Computed properties of TiV2Fe3 (P-3m1)

TiV2Fe3 was derived from TiFe (Pm-3m) by replacing 66.7% of the Ti by V in an ordered pattern.

Structure relaxed by PBEsol in the program VASP. Relaxed separately: the machine-learned potential PET-OMat-S.

Computing times, on virtual CPUs of a shared server
Method | k-points | Work | Runs | Total CPU time
PBEsol (VASP) | 10×10×7 | 4 cells of 6 atoms, relaxed, with plasma energy | 33 | 13 h
PET-OMat-S | n/a | 4 cells of 6 atoms, relaxed, some with phonons and elastic constants | 66 | 2.9 min
This crystal was computed as one of a series. A total includes any relaxation, mostly from another method's geometry, and further runs for band edges, spin states, other properties or references, whose cells and meshes can differ.

The plasma energy is the unscreened one, from the bands' slopes on the Fermi surface, which was sampled on a fine grid of its own, and not on the k-mesh. It is not the plasmon's energy, which is shifted by transitions between bands. Among metals that have been measured, Drude fits to optical data mostly come within 10% of such values for simple and noble metals. They are up to about 40% lower for transition metals and their compounds, and lower still for strongly correlated ones. The mean over directions is a root mean square. Bulk TiV2Fe3 was computed with parallel spins. At its relaxed geometry under PBEsol, the lower of two antiparallel starts ends about 20 meV per magnetic atom higher, and no other order was tried.

The crystal is trigonal (P-3m1). Its primitive cell in POSCAR format:
TiV2Fe3
1.0
-2.8612 0 -2.8612
0 2.8612 -2.8612
2.8655 -2.8655 -2.8655
V Ti Fe
2 1 3
Direct
0 0 0.0051
0.3333 0.3333 0.3282
0.6667 0.6667 0.6667
0.3333 0.3333 0.8383
0.6667 0.6667 0.1667
0 0 0.495

Method | Formation energy (eV/atom) | Spin moment per atom (μB) | Volume per atom (Å³) | Drude plasma energy (mean over directions), in eV
PBEsol | −0.259 | 0.25 | 11.73 | 4.38
PET-OMat-S | −0.218 | n/a | 12.21 | n/a

It has no band gap in PBEsol, and the states at the Fermi level are mainly Fe d and V d.

At 0 K, PET-OMat-S finds no imaginary vibration in a supercell of 48 atoms. Its PBEsol energy of mixing from TiFe and VFe in the Pm-3m structure is +13 meV/atom.